Relaxed structures: Mo3S4

Hydrostatic pressure was applied to Mo3S4. The atoms and the lattice relaxed at each pressure.

Mo3S4 (R-3), relaxed in SOGGA (VASP):
{"group": "R-3", "cell": {"a": 9.075, "c": 10.836}, "sites": [["Mo", "18f", 0.0169, 0.1793, 0.3895], ["S", "6c", 0, 0, 0.2208], ["S", "18f", 0.0147, 0.3795, 0.2479]]}

Mo3S4 (R-3), at 3 GPa, relaxed in r2SCAN (VASP):
{"group": "R-3", "cell": {"a": 9.128, "c": 10.823}, "sites": [["Mo", "18f", 0.0155, 0.1767, 0.3887], ["S", "6c", 0, 0, 0.2171], ["S", "18f", 0.0142, 0.3784, 0.2473]]}

Mo3S4 (R-3), at 3 GPa, relaxed in PBEsol (VASP):
{"group": "R-3", "cell": {"a": 9.013, "c": 10.748}, "sites": [["Mo", "18f", 0.0177, 0.18, 0.3888], ["S", "6c", 0, 0, 0.2173], ["S", "18f", 0.0111, 0.379, 0.2474]]}

Mo3S4 (R-3), at 3 GPa, relaxed in SOGGA (VASP):
{"group": "R-3", "cell": {"a": 8.968, "c": 10.719}, "sites": [["Mo", "18f", 0.018, 0.1805, 0.3888], ["S", "6c", 0, 0, 0.2172], ["S", "18f", 0.01, 0.3787, 0.2472]]}

Mo3S4 (R-3), at 6 GPa, relaxed in r2SCAN (VASP):
{"group": "R-3", "cell": {"a": 9.037, "c": 10.705}, "sites": [["Mo", "18f", 0.0166, 0.178, 0.388], ["S", "6c", 0, 0, 0.2139], ["S", "18f", 0.0104, 0.378, 0.2469]]}

Mo3S4 (R-3), at 6 GPa, relaxed in PBEsol (VASP):
{"group": "R-3", "cell": {"a": 8.921, "c": 10.636}, "sites": [["Mo", "18f", 0.0185, 0.1809, 0.3882], ["S", "6c", 0, 0, 0.214], ["S", "18f", 0.007, 0.3784, 0.2468]]}

Mo3S4 (R-3), at 6 GPa, relaxed in SOGGA (VASP):
{"group": "R-3", "cell": {"a": 8.877, "c": 10.612}, "sites": [["Mo", "18f", 0.0189, 0.1814, 0.3882], ["S", "6c", 0, 0, 0.2141], ["S", "18f", 0.0058, 0.378, 0.2465]]}

Mo3S4 (R-3), at 9 GPa, relaxed in r2SCAN (VASP):
{"group": "R-3", "cell": {"a": 8.957, "c": 10.598}, "sites": [["Mo", "18f", 0.0176, 0.179, 0.3874], ["S", "6c", 0, 0, 0.211], ["S", "18f", 0.0069, 0.3777, 0.2465]]}

Mo3S4 (R-3), at 9 GPa, relaxed in PBEsol (VASP):
{"group": "R-3", "cell": {"a": 8.842, "c": 10.531}, "sites": [["Mo", "18f", 0.0193, 0.1816, 0.3876], ["S", "6c", 0, 0, 0.2109], ["S", "18f", 0.0032, 0.3778, 0.2462]]}

Mo3S4 (R-3), at 9 GPa, relaxed in SOGGA (VASP):
{"group": "R-3", "cell": {"a": 8.8, "c": 10.507}, "sites": [["Mo", "18f", 0.0197, 0.1821, 0.3877], ["S", "6c", 0, 0, 0.211], ["S", "18f", 0.002, 0.3775, 0.2459]]}
